Relaxed structures from a DFT study of C on O's site in LiTaO3 (R3c)

They can include metastable forms and reference structures, such as a clean host or a free molecule. Learned potentials proposed many of the starting structures, and made any amorphous part.

A periodic cell (CLi16O47Ta16, charge +4), relaxed in r2SCAN:
80
Lattice="5.1374 -8.8982 0 -5.1374 -8.8982 0 -5.1374 -2.9661 -9.201" pbc="T T T"
Li -2.631 -16.32 -9.119
Li -5.281 -11.935 -9.1
Ta -2.866 -10.397 -8.869
Ta -5.098 -14.849 -8.48
Ta -7.676 -10.357 -8.476
Ta -5.139 -5.996 -8.48
O -4.241 -10.592 -7.551
O -4.18 -19.502 -7.458
O -4.057 -16.136 -7.523
O -6.743 -15.252 -7.493
O -4.532 -13.319 -7.482
O -6.697 -11.707 -7.523
O -7.048 -8.843 -7.478
O -4.075 -7.294 -7.512
O -4.379 -4.457 -7.478
O -1.592 -15.007 -7.431
O -1.67 -11.561 -7.447
O -1.804 -9.411 -7.141
Li -7.494 -13.439 -7.03
Li -4.876 -17.718 -6.889
Li -2.633 -13.398 -6.79
Li -5.126 -8.918 -6.848
C -1.376 -10.535 -6.666
Ta -2.533 -16.298 -6.163
Ta 0.247 -12.054 -6.244
Ta -5.154 -11.838 -6.163
Ta -2.612 -7.364 -6.07
O -3.656 -17.636 -5.228
O -3.183 -14.757 -5.203
O -6.181 -13.191 -5.228
O -0.97 -13.055 -5.198
O -3.503 -12.042 -5.208
O -5.799 -10.322 -5.202
O -3.596 -8.748 -5.189
O -0.94 -7.703 -5.161
O -3.244 -5.876 -5.167
O -6.084 -7.605 -5.132
O -3.448 -3.089 -5.089
Li -5.118 -14.772 -4.771
Li -2.561 -19.185 -4.595
Li -0.056 -14.806 -4.477
Li -2.75 -10.368 -4.375
Ta -2.586 -13.302 -3.866
Ta -5.143 -8.898 -3.86
Ta -2.532 -4.439 -3.834
Ta 0.096 -8.735 -3.748
O 1.001 -10.233 -2.971
O -1.596 -9.142 -2.954
O -1.659 -18.032 -2.881
O -1.523 -14.602 -2.943
O 0.968 -13.56 -2.878
O -4.227 -13.528 -2.892
O -1.929 -11.775 -2.915
O -4.121 -10.196 -2.89
O -1.56 -5.828 -2.918
O -4.535 -7.385 -2.847
O 0.772 -7.32 -2.799
O -1.849 -2.958 -2.838
Li -2.409 -16.266 -2.652
Li -0.013 -11.861 -2.299
Li -5.048 -11.814 -2.309
Li -2.62 -7.465 -2.273
Ta 0.006 -14.799 -1.558
Ta 2.595 -10.47 -1.613
Ta -2.547 -10.367 -1.56
Ta -0.102 -5.836 -1.603
O 1.774 -8.902 -0.651
O -1.101 -16.121 -0.592
O -0.663 -13.297 -0.605
O -3.625 -11.657 -0.614
O 1.547 -11.723 -0.626
O -3.164 -8.8 -0.646
O -0.96 -7.215 -0.59
O -3.519 -6.132 -0.56
O 1.612 -5.939 -0.561
O -0.718 -4.363 -0.577
O -0.959 -10.613 -0.541
O -0.983 -1.642 -0.511
Li -5.115 -8.852 -0.37
Li -2.544 -13.166 -0.053

A periodic cell (CLi16O47Ta16, charge +4), relaxed in HSE06:
80
Lattice="5.1374 -8.8982 0 -5.1374 -8.8982 0 -5.1374 -2.9661 -9.201" pbc="T T T"
Li -5.051 -11.924 -9.143
Li -2.539 -7.461 -9.13
Ta -7.505 -10.338 -8.593
Ta -5.186 -14.787 -8.459
Ta -5.084 -5.974 -8.54
Ta -2.604 -10.39 -8.424
Li -5.229 -17.637 -8.098
O -4.111 -16.114 -7.528
O -4.539 -13.271 -7.505
O -6.764 -11.67 -7.452
O -4.22 -10.607 -7.46
O -7.04 -8.813 -7.533
O -1.968 -8.817 -7.522
O -4.158 -7.2 -7.453
O -4.447 -4.381 -7.525
O -6.758 -15.055 -7.433
O -1.62 -14.906 -7.445
O -1.54 -11.563 -7.274
O -4.151 -19.216 -7.234
Li -2.678 -13.221 -6.874
Li -5.122 -8.907 -6.826
Li -2.514 -4.484 -6.827
Ta -2.492 -16.157 -6.359
Ta 0.002 -12.143 -6.205
Ta -5.196 -11.879 -6.152
Ta -2.564 -7.468 -6.138
C 0.715 -9.997 -6.013
O -3.778 -17.94 -5.43
O -3.24 -14.872 -5.151
O -6.168 -13.194 -5.171
O -3.535 -12.148 -5.19
O -3.617 -8.741 -5.189
O -6.164 -7.679 -5.198
O -3.526 -3.246 -5.165
O -1.006 -13.245 -5.13
O -5.789 -10.369 -5.148
O -0.937 -7.744 -5.121
O -3.182 -5.939 -5.149
Li -5.176 -14.843 -4.772
Li -5.121 -6.032 -4.551
Li -2.892 -10.439 -4.444
Li -2.499 -1.68 -4.398
Ta -5.222 -8.896 -3.879
Ta -2.619 -13.366 -3.847
Ta -2.573 -4.514 -3.838
Ta -0.021 -8.766 -3.695
O -1.679 -18.019 -2.874
O -1.98 -11.802 -2.935
O -4.156 -10.162 -2.856
O 0.977 -10.199 -2.947
O -1.648 -9.124 -2.889
O -4.562 -7.37 -2.899
O -1.971 -2.94 -2.887
O -1.625 -14.657 -2.835
O 0.922 -13.578 -2.85
O -4.245 -13.524 -2.843
O 0.707 -7.358 -2.826
O -1.566 -5.799 -2.83
Li -5.195 -11.781 -2.408
Li -2.651 -7.426 -2.393
Li -0.007 -11.855 -2.284
Li 2.602 -7.437 -2.165
Ta -0.043 -14.831 -1.617
Ta 0.035 -5.829 -1.557
Ta -2.593 -10.388 -1.546
Ta 2.551 -10.415 -1.545
O -3.57 -11.726 -0.579
O 1.519 -11.682 -0.608
O -0.952 -10.607 -0.602
O -3.195 -8.856 -0.56
O -0.929 -7.28 -0.589
O -0.935 -1.723 -0.608
O -0.989 -16.113 -0.505
O -0.62 -13.362 -0.502
Li -5.151 -8.905 -0.479
O 1.986 -8.864 -0.541
O -3.573 -6.201 -0.508
O 1.606 -6.144 -0.547
O -0.697 -4.417 -0.519
Li 2.448 -13.353 -0.15

A periodic cell (CLi16O47Ta16, charge +3, net moment 1 μB), relaxed in HSE06:
80
Lattice="5.1374 -8.8982 0 -5.1374 -8.8982 0 -5.1374 -2.9661 -9.201" pbc="T T T"
Li -5.077 -11.9 -9.145
Li -2.561 -7.466 -9.137
Ta -7.56 -10.348 -8.556
Ta -5.184 -14.789 -8.456
Ta -5.102 -5.948 -8.506
Ta -2.604 -10.409 -8.425
Li -5.24 -17.661 -8.03
O -4.125 -16.117 -7.516
O -4.525 -13.28 -7.499
O -4.228 -10.613 -7.468
O -7.041 -8.825 -7.53
O -1.992 -8.823 -7.529
O -4.16 -7.195 -7.454
O -4.454 -4.36 -7.531
O -6.769 -15.05 -7.445
O -1.629 -14.962 -7.438
O -6.757 -11.679 -7.449
O -4.202 -19.202 -7.286
O -1.55 -11.593 -7.326
Li -2.637 -13.244 -6.87
Li -5.118 -8.907 -6.846
Li -2.53 -4.482 -6.819
Ta -2.526 -16.213 -6.317
Ta 0.054 -12.037 -6.208
Ta -5.187 -11.885 -6.146
Ta -2.562 -7.463 -6.137
C 0.616 -9.928 -6.004
O -3.683 -17.939 -5.395
O -3.216 -14.857 -5.153
O -6.139 -13.21 -5.166
O -3.528 -12.129 -5.181
O -5.782 -10.371 -5.151
O -3.61 -8.744 -5.19
O -6.153 -7.672 -5.187
O -3.468 -3.308 -5.187
O -0.991 -13.134 -5.114
O -0.939 -7.677 -5.126
O -3.193 -5.952 -5.141
Li -5.154 -14.837 -4.704
Li -5.134 -5.99 -4.571
Li -2.531 -1.658 -4.457
Li -2.872 -10.427 -4.435
Ta -2.6 -13.359 -3.851
Ta -5.215 -8.894 -3.875
Ta -0.008 -8.797 -3.772
Ta -2.571 -4.512 -3.841
O -1.674 -18.015 -2.872
O -1.6 -14.656 -2.859
O -1.985 -11.811 -2.898
O -4.156 -10.17 -2.859
O 0.973 -10.221 -2.95
O -1.638 -9.161 -2.939
O -4.547 -7.377 -2.892
O 0.69 -7.387 -2.859
O -1.963 -2.94 -2.892
O 0.931 -13.573 -2.85
O -4.231 -13.547 -2.85
O -1.558 -5.81 -2.84
Li -5.185 -11.805 -2.372
Li -2.622 -7.438 -2.393
Li -0.012 -11.86 -2.28
Li 2.588 -7.429 -2.173
Ta -0.03 -14.834 -1.607
Ta 2.535 -10.416 -1.563
Ta 0.02 -5.852 -1.555
Ta -2.593 -10.391 -1.546
O -3.58 -11.709 -0.577
O 1.516 -11.69 -0.609
O -0.953 -10.597 -0.592
O 1.966 -8.869 -0.561
O -3.207 -8.848 -0.57
O -0.966 -7.269 -0.574
O 1.608 -6.164 -0.57
O -0.957 -1.728 -0.6
O -0.994 -16.118 -0.522
O -0.626 -13.365 -0.502
O -3.561 -6.178 -0.525
O -0.671 -4.416 -0.528
Li -5.167 -8.916 -0.425
Li 2.478 -13.347 -0.121

A periodic cell (CLi16O47Ta16, charge +2), relaxed in HSE06:
80
Lattice="5.1374 -8.8982 0 -5.1374 -8.8982 0 -5.1374 -2.9661 -9.201" pbc="T T T"
Li -5.122 -11.889 -9.14
Li -2.52 -7.46 -9.115
Ta -5.166 -14.807 -8.466
Ta -7.64 -10.403 -8.534
Ta -2.619 -10.374 -8.45
Ta -5.092 -5.99 -8.523
Li -5.142 -17.835 -7.838
O -4.191 -19.575 -7.717
O -7.077 -8.841 -7.564
O -4.159 -16.171 -7.507
O -6.763 -15.068 -7.46
O -1.637 -14.995 -7.458
O -4.5 -13.302 -7.507
O -6.69 -11.71 -7.521
O -4.229 -10.587 -7.485
O -1.944 -8.824 -7.5
O -4.168 -7.231 -7.452
O -4.428 -4.425 -7.539
O -1.549 -11.565 -7.367
Li -2.505 -4.502 -6.85
Li -2.581 -13.229 -6.839
Li -5.158 -8.919 -6.838
Ta -2.536 -16.215 -6.346
Ta 0.115 -11.952 -6.317
Ta -5.168 -11.886 -6.169
Ta -2.551 -7.46 -6.126
O -3.794 -17.963 -5.399
C 0.378 -9.911 -5.325
O -3.196 -14.822 -5.208
O -6.148 -13.191 -5.193
O -0.988 -13.058 -5.202
O -3.517 -12.098 -5.217
O -5.781 -10.37 -5.187
O -3.62 -8.738 -5.19
O -6.201 -7.72 -5.204
O -3.201 -5.906 -5.187
O -3.469 -3.197 -5.205
O -0.98 -7.675 -5.068
Li -5.116 -14.83 -4.593
Li -0.02 -14.834 -4.586
Li -2.852 -10.418 -4.431
Li -2.448 -1.651 -4.444
Ta -2.57 -13.335 -3.896
Ta -5.2 -8.91 -3.865
Ta -2.583 -4.493 -3.864
Ta -0.126 -8.785 -3.603
O -1.692 -18.037 -2.901
O -1.564 -14.636 -2.925
O 0.92 -13.555 -2.904
O -4.195 -13.512 -2.892
O -1.947 -11.78 -2.945
O -4.192 -10.232 -2.885
O -1.788 -9.106 -2.89
O -4.56 -7.377 -2.927
O 0.773 -7.256 -2.903
O -1.549 -5.758 -2.881
O -1.989 -2.917 -2.894
O 0.914 -10.152 -2.786
Li -0.061 -2.971 -2.379
Li -2.518 -16.299 -2.271
Li -0.017 -11.87 -2.272
Li -2.66 -7.394 -2.246
Ta -0.02 -14.827 -1.61
Ta -2.614 -10.434 -1.553
Ta 0.043 -5.902 -1.58
Ta 2.566 -10.399 -1.525
O -3.173 -8.872 -0.656
O -0.964 -7.267 -0.659
O -1.007 -16.094 -0.564
O -0.617 -13.332 -0.563
O -3.572 -11.761 -0.579
O 1.558 -11.7 -0.577
O -0.966 -10.624 -0.591
O -3.513 -6.168 -0.643
O 1.632 -6.111 -0.552
O -0.658 -4.395 -0.583
O -0.937 -1.689 -0.562
O 1.966 -8.851 -0.542
Li -2.605 -4.494 -0.154
Li -5.081 -8.841 -0.09

A periodic cell (CLi16O47Ta16, charge +1, net moment 1 μB), relaxed in HSE06:
80
Lattice="5.1374 -8.8982 0 -5.1374 -8.8982 0 -5.1374 -2.9661 -9.201" pbc="T T T"
Li -5.114 -11.893 -9.161
Li -2.555 -7.444 -9.111
Ta -7.619 -10.408 -8.557
Ta -5.173 -14.813 -8.46
Ta -5.128 -5.962 -8.463
Ta -2.617 -10.374 -8.447
O -4.17 -19.615 -7.76
Li -5.149 -17.88 -7.731
O -4.173 -16.177 -7.513
O -6.778 -15.052 -7.464
O -1.665 -15.067 -7.461
O -4.495 -13.31 -7.505
O -6.682 -11.717 -7.532
O -4.231 -10.585 -7.486
O -7.074 -8.868 -7.548
O -1.957 -8.822 -7.496
O -4.169 -7.228 -7.452
O -4.479 -4.41 -7.512
O -1.562 -11.579 -7.386
Li -2.556 -13.275 -6.856
Li -5.153 -8.905 -6.846
Li -2.561 -4.476 -6.845
Ta -2.595 -16.305 -6.279
Ta 0.104 -11.836 -6.269
Ta -5.166 -11.89 -6.161
Ta -2.552 -7.449 -6.124
O -3.743 -17.882 -5.371
C 0.338 -9.885 -5.426
O -3.419 -3.261 -5.255
O -3.184 -14.826 -5.209
O -6.123 -13.206 -5.187
O -0.985 -13.017 -5.18
O -3.515 -12.089 -5.213
O -5.791 -10.376 -5.186
O -3.619 -8.738 -5.19
O -6.192 -7.713 -5.19
O -3.226 -5.917 -5.172
O -0.997 -7.59 -5.058
Li -0.031 -14.823 -4.613
Li 0.021 -5.925 -4.566
Li -2.526 -1.617 -4.49
Li -2.827 -10.406 -4.438
Ta -2.55 -13.339 -3.909
Ta -5.197 -8.913 -3.864
Ta -2.587 -4.485 -3.877
Ta -0.091 -8.815 -3.678
O -1.679 -18.026 -2.888
O -1.553 -14.641 -2.928
O -4.187 -13.516 -2.901
O 0.923 -13.548 -2.899
O -1.947 -11.8 -2.924
O -4.188 -10.238 -2.891
O -1.755 -9.154 -2.946
O -4.549 -7.385 -2.914
O 0.759 -7.274 -2.923
O -1.548 -5.753 -2.886
O -1.993 -2.91 -2.901
O 0.931 -10.149 -2.77
Li -2.533 -16.3 -2.262
Li -0.01 -11.86 -2.266
Li -2.625 -7.417 -2.284
Li -0.063 -2.977 -2.332
Ta -0.006 -14.827 -1.595
Ta -2.614 -10.45 -1.557
Ta 0.044 -5.895 -1.597
Ta 2.558 -10.401 -1.533
O -3.152 -8.859 -0.698
O -0.955 -7.275 -0.669
O -0.996 -16.092 -0.557
O -0.627 -13.328 -0.569
O -3.586 -11.734 -0.565
O 1.556 -11.699 -0.571
O -0.961 -10.625 -0.595
O -3.498 -6.149 -0.638
O 1.639 -6.118 -0.569
O -0.639 -4.399 -0.591
O -0.945 -1.696 -0.561
O 1.967 -8.847 -0.547
Li -5.074 -8.864 -0.065
Li -2.58 -4.471 -0.096

A periodic cell (CLi16O47Ta16, net moment 2 μB), relaxed in HSE06:
80
Lattice="5.1374 -8.8982 0 -5.1374 -8.8982 0 -5.1374 -2.9661 -9.201" pbc="T T T"
Li -2.577 -16.322 -9.183
Li -5.132 -11.867 -9.166
Li -2.556 -7.418 -9.174
Ta -5.137 -14.832 -8.483
Ta -7.707 -10.387 -8.481
Ta -2.554 -10.399 -8.463
Ta -5.149 -5.997 -8.512
O -1.556 -11.748 -7.554
O -4.424 -4.448 -7.641
O -4.19 -19.526 -7.543
O -4.124 -16.137 -7.517
O -6.768 -15.07 -7.52
O -1.624 -15.043 -7.515
O -4.514 -13.306 -7.517
O -6.686 -11.69 -7.519
O -4.191 -10.604 -7.504
O -7.082 -8.855 -7.511
O -1.912 -8.881 -7.484
O -4.128 -7.26 -7.519
Li -5.09 -17.801 -6.949
Li -7.661 -13.377 -6.909
Li -2.596 -13.373 -6.879
Li -5.136 -8.909 -6.877
Ta 0.042 -12.038 -6.273
Ta -2.579 -16.319 -6.166
Ta -5.143 -11.865 -6.175
Ta -2.558 -7.427 -6.162
O -3.58 -17.593 -5.193
O -3.194 -14.768 -5.224
O -6.138 -13.176 -5.214
O -0.994 -13.22 -5.229
O -3.504 -12.08 -5.215
O -5.773 -10.336 -5.216
C -0.601 -10.319 -5.246
O -3.584 -8.721 -5.206
O -6.074 -7.628 -5.207
O -0.947 -7.57 -5.165
O -3.207 -5.89 -5.224
O -3.494 -3.212 -5.241
Li -5.116 -14.809 -4.565
Li 2.512 -10.388 -4.598
Li -5.131 -5.955 -4.55
Li -2.718 -10.388 -4.479
Ta -2.578 -13.341 -3.876
Ta -5.16 -8.891 -3.878
Ta -2.567 -4.459 -3.879
Ta -0.029 -8.839 -3.806
O -1.642 -18.004 -2.905
O -1.568 -14.636 -2.9
O 0.931 -13.564 -2.918
O -4.197 -13.519 -2.906
O -1.93 -11.789 -2.949
O -4.132 -10.194 -2.918
O 0.983 -10.169 -2.889
O -1.645 -9.064 -2.866
O -4.519 -7.363 -2.919
O 0.698 -7.26 -2.918
O -1.561 -5.746 -2.903
O -1.965 -2.91 -2.935
Li -0.001 -11.857 -2.307
Li -2.588 -7.394 -2.256
Li 2.586 -7.403 -2.263
Li -0.018 -2.961 -2.287
Ta -0.001 -14.828 -1.577
Ta -2.577 -10.397 -1.564
Ta 2.565 -10.383 -1.576
Ta 0.026 -5.949 -1.577
O -1.003 -16.135 -0.614
O -0.626 -13.302 -0.617
O -3.563 -11.726 -0.647
O 1.561 -11.69 -0.613
O -0.94 -10.6 -0.605
O -3.193 -8.858 -0.623
O 1.941 -8.848 -0.615
O -0.99 -7.239 -0.616
O -3.499 -6.151 -0.617
O 1.64 -6.139 -0.577
O -0.639 -4.399 -0.636
O -0.934 -1.713 -0.636
Li -5.129 -8.924 -0.024

A periodic cell (CLi16O47Ta16, charge -1, net moment 1 μB), relaxed in HSE06:
80
Lattice="5.1374 -8.8982 0 -5.1374 -8.8982 0 -5.1374 -2.9661 -9.201" pbc="T T T"
Li -5.137 -11.867 -9.188
Li -7.666 -7.417 -9.19
Li -2.574 -7.422 -9.176
Li -5.123 -3.006 -9.136
Ta -5.136 -14.844 -8.474
Ta -7.703 -10.382 -8.482
Ta -2.559 -10.397 -8.476
Ta -5.129 -5.966 -8.499
O -4.19 -19.522 -7.558
O -1.563 -11.749 -7.577
O -4.474 -4.424 -7.61
O -4.13 -16.145 -7.503
O -6.771 -15.057 -7.519
O -1.628 -15.048 -7.535
O -4.507 -13.309 -7.515
O -6.691 -11.689 -7.513
O -4.192 -10.605 -7.51
O -7.071 -8.851 -7.514
O -1.918 -8.873 -7.503
O -4.118 -7.258 -7.522
Li -5.075 -17.846 -6.908
Li -2.558 -13.377 -6.88
Li -5.128 -8.899 -6.887
Li -2.599 -4.454 -6.899
Ta -2.562 -16.313 -6.167
Ta -5.14 -11.876 -6.177
Ta -0.021 -11.896 -6.193
Ta -2.55 -7.432 -6.166
C -0.708 -10.284 -5.269
O -3.189 -14.763 -5.233
O -6.138 -13.177 -5.209
O -1.002 -13.238 -5.215
O -3.516 -12.085 -5.206
O -5.766 -10.336 -5.219
O -3.578 -8.718 -5.206
O -6.044 -7.618 -5.218
O -0.935 -7.566 -5.188
O -3.204 -5.892 -5.227
O -3.503 -3.204 -5.224
O -3.513 -17.559 -5.149
Li 2.522 -10.392 -4.594
Li -5.126 -5.939 -4.597
Li -2.667 -10.394 -4.501
Li 0.039 -5.946 -4.54
Ta -2.554 -13.339 -3.885
Ta -5.152 -8.896 -3.882
Ta -0.056 -8.94 -3.887
Ta -2.58 -4.452 -3.889
O -1.642 -18.004 -2.916
O -1.571 -14.652 -2.893
O 0.925 -13.562 -2.917
O -4.191 -13.533 -2.92
O -1.93 -11.805 -2.919
O -4.128 -10.195 -2.919
O 0.987 -10.21 -2.91
O -4.511 -7.368 -2.915
O 0.642 -7.276 -2.941
O -1.582 -5.738 -2.898
O -1.955 -2.91 -2.935
O -1.644 -9.053 -2.809
Li -0.006 -11.866 -2.3
Li -2.57 -7.395 -2.254
Li 2.533 -7.416 -2.309
Li -0.006 -2.986 -2.253
Ta -0.001 -14.84 -1.58
Ta -2.559 -10.371 -1.571
Ta 2.569 -10.388 -1.582
Ta 0.028 -5.964 -1.608
O -0.615 -4.391 -0.653
O -0.993 -16.14 -0.607
O -0.621 -13.307 -0.612
O -3.563 -11.704 -0.635
O 1.568 -11.69 -0.609
O -0.931 -10.604 -0.596
O -3.201 -8.856 -0.604
O 1.932 -8.849 -0.634
O -0.993 -7.235 -0.608
O -3.495 -6.144 -0.619
O 1.647 -6.149 -0.598
O -0.937 -1.708 -0.643

A periodic cell (CLi16O47Ta16, charge -2), relaxed in HSE06:
80
Lattice="5.1374 -8.8982 0 -5.1374 -8.8982 0 -5.1374 -2.9661 -9.201" pbc="T T T"
Li -5.131 -11.861 -9.197
Li -7.64 -7.415 -9.198
Li -2.592 -7.431 -9.169
Li -5.128 -3.026 -9.098
Ta -5.139 -14.845 -8.474
Ta -7.702 -10.383 -8.484
Ta -2.555 -10.397 -8.474
Ta -5.124 -5.954 -8.501
O -1.564 -11.75 -7.588
O -4.471 -4.443 -7.606
O -4.183 -19.52 -7.548
O -4.144 -16.151 -7.5
O -1.638 -15.061 -7.537
O -6.773 -15.038 -7.519
O -4.5 -13.31 -7.514
O -6.689 -11.69 -7.513
O -4.191 -10.603 -7.506
O -7.067 -8.854 -7.517
O -1.935 -8.842 -7.531
O -4.12 -7.256 -7.518
Li -2.529 -13.375 -6.884
Li 0.008 -8.971 -6.887
Li -5.119 -8.888 -6.894
Li -2.632 -4.439 -6.881
Ta -2.569 -16.312 -6.175
Ta -5.138 -11.881 -6.176
Ta -2.54 -7.425 -6.163
Ta -0.04 -11.818 -6.144
C -0.733 -10.288 -5.268
O -3.52 -17.576 -5.167
O -3.194 -14.77 -5.235
O -6.12 -13.185 -5.205
O -1.018 -13.231 -5.216
O -3.517 -12.079 -5.203
O -5.767 -10.338 -5.217
O -3.585 -8.708 -5.208
O -6.056 -7.62 -5.216
O -0.933 -7.516 -5.187
O -3.211 -5.891 -5.224
O -3.457 -3.209 -5.225
Li 2.514 -10.403 -4.575
Li -5.13 -5.925 -4.618
Li -2.657 -10.375 -4.52
Li 0.044 -5.958 -4.511
Ta -0.079 -9.02 -3.98
Ta -2.548 -13.338 -3.889
Ta -5.151 -8.897 -3.88
Ta -2.582 -4.436 -3.898
O -1.63 -17.994 -2.907
O -1.569 -14.658 -2.896
O 0.924 -13.555 -2.917
O -4.191 -13.534 -2.929
O -1.938 -11.823 -2.899
O -4.134 -10.199 -2.921
O 1.031 -10.201 -2.874
O -4.503 -7.367 -2.916
O 0.639 -7.278 -2.925
O -1.59 -5.736 -2.897
O -1.933 -2.915 -2.923
O -1.653 -9.08 -2.829
Li 0.004 -11.841 -2.338
Li -2.549 -7.404 -2.269
Li 2.508 -7.421 -2.305
Li -0.007 -2.999 -2.229
Ta 0.001 -14.838 -1.583
Ta -2.554 -10.366 -1.578
Ta 2.554 -10.387 -1.585
Ta 0.032 -5.989 -1.632
O -0.603 -4.396 -0.657
O -0.983 -16.135 -0.603
O -0.621 -13.305 -0.613
O -3.555 -11.705 -0.639
O 1.574 -11.696 -0.594
O -0.925 -10.599 -0.597
O -3.207 -8.856 -0.603
O 1.941 -8.846 -0.618
O -1.002 -7.246 -0.608
O 1.649 -6.157 -0.6
O -3.495 -6.141 -0.618
O -0.931 -1.708 -0.642

A periodic cell (CLi16O47Ta16), relaxed in HSE06:
80
Lattice="5.1374 -8.8982 0 -5.1374 -8.8982 0 -5.1374 -2.9661 -9.201" pbc="T T T"
Li -5.165 -11.862 -9.166
Li 0.035 -11.824 -9.102
Li -7.667 -7.408 -9.113
Ta -2.622 -10.425 -8.55
Ta -7.674 -10.366 -8.492
Ta -5.117 -14.82 -8.436
Ta -5.155 -5.84 -8.437
O -2.062 -8.787 -7.745
O -4.197 -19.495 -7.607
O -1.585 -11.694 -7.575
O -4.126 -16.148 -7.466
O -1.627 -15.031 -7.492
O -4.483 -13.292 -7.49
O -6.701 -11.68 -7.509
O -4.23 -10.592 -7.54
O -7.085 -8.841 -7.481
O -4.188 -7.256 -7.464
O -4.541 -4.365 -7.475
Li -5.196 -17.809 -7.384
O -6.701 -15.08 -7.392
Li -5.198 -8.931 -6.857
Li -2.621 -4.392 -6.853
Li -2.523 -13.34 -6.834
Ta -2.685 -7.483 -6.301
Ta -5.133 -11.85 -6.17
Ta -2.58 -16.322 -6.119
Ta -0.095 -11.601 -6.149
C -0.746 -9.874 -5.491
O -0.998 -8.455 -5.495
O -3.185 -14.74 -5.212
O -6.149 -13.146 -5.212
O -1.041 -13.053 -5.172
O -3.537 -12.041 -5.175
O -5.781 -10.315 -5.216
O -3.621 -8.748 -5.221
O -6.047 -7.584 -5.183
O -3.092 -5.969 -5.203
O -3.541 -3.154 -5.189
O -3.452 -17.559 -5.026
Li 0 -14.758 -4.625
Li -7.673 -10.397 -4.612
Li -2.667 -10.385 -4.487
Li -5.018 -14.639 -4.427
Ta -2.521 -13.312 -3.884
Ta -5.153 -8.883 -3.866
Ta -2.607 -4.411 -3.922
Ta 0.073 -8.996 -3.734
O 0.549 -7.273 -3.042
O -1.644 -18.022 -2.894
O -1.559 -14.631 -2.897
O 0.92 -13.568 -2.941
O -4.205 -13.517 -2.918
O -1.937 -11.795 -2.867
O -4.122 -10.182 -2.887
O -4.488 -7.371 -2.902
O -1.585 -5.723 -2.926
O -1.92 -2.923 -2.9
O 0.989 -10.343 -2.847
O -1.598 -9.099 -2.824
Li -2.627 -16.262 -2.341
Li -5.115 -11.864 -2.28
Li -2.546 -7.407 -2.283
Li -0.032 -11.942 -2.22
Ta 0.021 -14.846 -1.585
Ta 2.607 -10.428 -1.56
Ta -0.044 -5.873 -1.608
Ta -2.572 -10.381 -1.534
O 1.901 -8.868 -0.668
O 1.619 -6.205 -0.731
O -0.986 -16.131 -0.613
O -0.582 -13.298 -0.599
O -3.552 -11.694 -0.551
O -3.189 -8.84 -0.609
O -1.006 -7.224 -0.625
O -3.49 -6.115 -0.604
O -0.62 -4.376 -0.604
O -0.9 -1.673 -0.595
O 1.613 -11.691 -0.544
O -0.936 -10.611 -0.546
Li -2.559 -13.439 -0.147

A periodic cell (CLi16O47Ta16, charge +4), relaxed in DD-RSH-CAM:
80
Lattice="5.1374 -8.8982 0 -5.1374 -8.8982 0 -5.1374 -2.9661 -9.201" pbc="T T T"
Li -5.045 -11.923 -9.145
Li -2.53 -7.471 -9.128
Ta -7.508 -10.331 -8.595
Ta -5.186 -14.787 -8.462
Ta -5.074 -5.974 -8.542
Ta -2.598 -10.393 -8.423
Li -5.23 -17.621 -8.088
O -4.094 -16.1 -7.536
O -4.555 -13.272 -7.504
O -6.752 -11.651 -7.452
O -4.206 -10.624 -7.453
O -7.051 -8.812 -7.529
O -1.974 -8.822 -7.519
O -4.142 -7.187 -7.453
O -4.457 -4.386 -7.517
O -6.743 -15.073 -7.425
O -1.606 -14.918 -7.437
O -1.533 -11.569 -7.285
O -4.144 -19.223 -7.228
Li -2.693 -13.218 -6.882
Li -5.115 -8.908 -6.835
Li -2.505 -4.486 -6.835
Ta -2.487 -16.154 -6.366
Ta -0.005 -12.15 -6.204
Ta -5.199 -11.879 -6.155
Ta -2.562 -7.47 -6.135
C 0.719 -10.004 -6.03
O -3.817 -17.959 -5.431
O -3.226 -14.877 -5.151
O -6.182 -13.181 -5.177
O -3.55 -12.169 -5.187
O -3.626 -8.729 -5.189
O -6.172 -7.696 -5.197
O -3.542 -3.27 -5.158
O -1.018 -13.235 -5.128
O -5.767 -10.374 -5.14
O -0.946 -7.749 -5.111
O -3.164 -5.947 -5.139
Li -5.171 -14.828 -4.802
Li -5.117 -6.035 -4.552
Li -2.939 -10.453 -4.443
Li -2.494 -1.697 -4.398
Ta -5.227 -8.89 -3.882
Ta -2.618 -13.367 -3.847
Ta -2.574 -4.513 -3.839
Ta -0.022 -8.76 -3.686
O -1.67 -18.03 -2.87
O -2.004 -11.799 -2.939
O 0.985 -10.175 -2.939
O -4.146 -10.149 -2.863
O -1.635 -9.125 -2.871
O -4.578 -7.369 -2.897
O -1.988 -2.933 -2.893
O -1.616 -14.638 -2.826
O 0.936 -13.595 -2.838
O -4.235 -13.534 -2.838
O 0.693 -7.354 -2.815
O -1.557 -5.777 -2.825
Li -5.2 -11.772 -2.428
Li -2.655 -7.415 -2.414
Li 0 -11.849 -2.296
Li 2.603 -7.435 -2.171
Ta -0.045 -14.833 -1.613
Ta 0.04 -5.827 -1.557
Ta -2.594 -10.381 -1.55
Ta 2.556 -10.411 -1.541
O -3.573 -11.707 -0.574
O 1.511 -11.668 -0.609
O -0.963 -10.627 -0.6
O -3.185 -8.855 -0.559
O -0.94 -7.255 -0.579
O -0.939 -1.73 -0.606
O -0.995 -16.109 -0.507
O -0.605 -13.371 -0.488
Li -5.151 -8.904 -0.497
O 1.998 -8.863 -0.541
O -3.578 -6.209 -0.505
O 1.6 -6.157 -0.541
O -0.676 -4.411 -0.518
Li 2.441 -13.35 -0.171
